Ti4P2IBr (P-6m2)

Ti4P2IBr was derived from Ti2PBr (P-6m2; itself made from TiS by substitution) by making a 1 + 1 superlattice of Br and I (0001) planes.

How was it computed?
The geometry is from PBE (VASP, 450 eV cutoff) under symmetry constraints. Values from the machine-learned potential PET-OMat-S and revTPSS (VASP) follow a separate relaxation.

Computing times, on virtual CPUs of a shared server
Method | k-points | One run
PBE (VASP) | 12×12×3 | 2.8 min on 1 CPU
revTPSS (VASP) | 12×12×3 | 84 s on 8 CPUs
PET-OMat-S | n/a | under 1 s on 1 CPU
One run is the wall time to compute the 8-atom cell from scratch, at fixed geometry with those k-points, plus any analysis of its bands, orbitals and charges, which differs between methods.

The density of states is a broadened average over interpolated bands, and can be 20% or more from the value at the Fermi level itself. The formation energy's elemental references include the Br2 molecule, the I2 molecule and orthorhombic P.

Where are the atoms?
The crystal is hexagonal (P-6m2). Its primitive cell in POSCAR format:
Ti4P2IBr
1.0
3.4434 0 0
-1.7217 2.9821 0
0 0 13.9995
P Ti I Br
2 4 1 1
Direct
0 0 0.2557
0 0 0.7443
0.6667 0.3333 0.3624
0.6667 0.3333 0.8524
0.6667 0.3333 0.1476
0.6667 0.3333 0.6376
0 0 0
0 0 0.5

What is known of its stability?
At 0 K, local-orbital PBE in the program SIESTA finds no imaginary vibration at the zone centre.

What does the calculation predict?
Property | PBE | PET-OMat-S | revTPSS
Formation energy (eV/atom) | −0.745 | −0.777 | −0.798
Volume per atom (Å³) | 17.97 | 18.11 | 17.38
Bulk modulus (GPa) | n/a | 85 | n/a
Density of states within 0.4 eV of E_F (states/eV per atom) | 0.62 | n/a | 0.49
Shear modulus (GPa) | n/a | 57 | n/a
Debye temperature from elasticity (K) | n/a | 414 | n/a

It has no band gap in PBE, and the states at the Fermi level are mainly Ti d.